Relaxed structures: TlYbS2

One point defect at a time was put into TlYbS2: S vacancy; H interstitial. The perfect cell has 28 atoms. Its lattice was held, and the atoms relaxed.

TlYbS2 (R-3m), relaxed in r2SCAN (VASP):
{"group": "R-3m", "cell": {"a": 4.043, "c": 20.148}, "sites": [["S", "6c", 0, 0, 0.2429], ["Tl", "3a", 0, 0, 0], ["Yb", "3b", 0, 0, 0.5]]}

TlYbS2 (R-3m), relaxed in PBEsol (VASP):
{"group": "R-3m", "cell": {"a": 4.001, "c": 19.897}, "sites": [["S", "6c", 0, 0, 0.2431], ["Tl", "3a", 0, 0, 0], ["Yb", "3b", 0, 0, 0.5]]}

A neutral S vacancy in TlYbS2 (R-3m), 28-atom cell, relaxed in r2SCAN (VASP):
{"group": "R3", "cell": {"a": 10.697, "c": 20.148}, "sites": [["S", "3a", 0, 0, 0.2411], ["S", "9b", 0.0346, 0.2197, 0.9093], ["S", "9b", 0.0527, 0.2375, 0.4256], ["S", "9b", 0.1449, 0.7296, 0.2399], ["S", "9b", 0.1461, 0.6968, 0.7526], ["Tl", "3a", 0, 0, 0.9961], ["Tl", "9b", 0.0481, 0.2152, 0.6714], ["Tl", "9b", 0.1462, 0.711, 0.001], ["Yb", "3a", 0, 0, 0.5024], ["Yb", "9b", 0.036, 0.2376, 0.1658], ["Yb", "9b", 0.1199, 0.7091, 0.5024]]}

A neutral S vacancy in TlYbS2 (R-3m), 28-atom cell, relaxed in PBEsol (VASP):
{"group": "R3", "cell": {"a": 10.586, "c": 19.897}, "sites": [["S", "3a", 0, 0, 0.7583], ["S", "9b", 0.0304, 0.8119, 0.9136], ["S", "9b", 0.0614, 0.8099, 0.4266], ["S", "9b", 0.1465, 0.4456, 0.7568], ["S", "9b", 0.1485, 0.4303, 0.2416], ["Tl", "3a", 0, 0, 0.003], ["Tl", "9b", 0.0464, 0.8133, 0.666], ["Tl", "9b", 0.1663, 0.452, 0.9955], ["Yb", "3a", 0, 0, 0.4971], ["Yb", "9b", 0.042, 0.7886, 0.1654], ["Yb", "9b", 0.1315, 0.429, 0.5007]]}

A neutral H interstitial in TlYbS2 (R-3m), 28-atom cell, relaxed in r2SCAN (VASP):
{"group": "R3", "cell": {"a": 10.697, "c": 20.148}, "sites": [["H", "3a", 0, 0, 0.6499], ["S", "3a", 0, 0, 0.0409], ["S", "3a", 0, 0, 0.5099], ["S", "9b", 0.0346, 0.2236, 0.2046], ["S", "9b", 0.0588, 0.4566, 0.3802], ["S", "9b", 0.1449, 0.7125, 0.0372], ["S", "9b", 0.1521, 0.7138, 0.5286], ["Tl", "3a", 0, 0, 0.2912], ["Tl", "9b", 0.0494, 0.2346, 0.9528], ["Tl", "9b", 0.1606, 0.7086, 0.2869], ["Yb", "3a", 0, 0, 0.7716], ["Yb", "9b", 0.0459, 0.2412, 0.4529], ["Yb", "9b", 0.1355, 0.7022, 0.7898]]}

A neutral H interstitial in TlYbS2 (R-3m), 28-atom cell, relaxed in PBEsol (VASP):
{"group": "R3", "cell": {"a": 10.586, "c": 19.897}, "sites": [["H", "3a", 0, 0, 0.353], ["S", "3a", 0, 0, 0.4901], ["S", "3a", 0, 0, 0.959], ["S", "9b", 0.0458, 0.8082, 0.6284], ["S", "9b", 0.0473, 0.8193, 0.1372], ["S", "9b", 0.125, 0.3934, 0.9537], ["S", "9b", 0.1411, 0.4381, 0.4627], ["Tl", "3a", 0, 0, 0.7083], ["Tl", "9b", 0.0431, 0.8259, 0.3802], ["Tl", "9b", 0.1493, 0.432, 0.7135], ["Yb", "3a", 0, 0, 0.2295], ["Yb", "9b", 0.036, 0.8029, 0.8759], ["Yb", "9b", 0.1379, 0.4251, 0.2142]]}
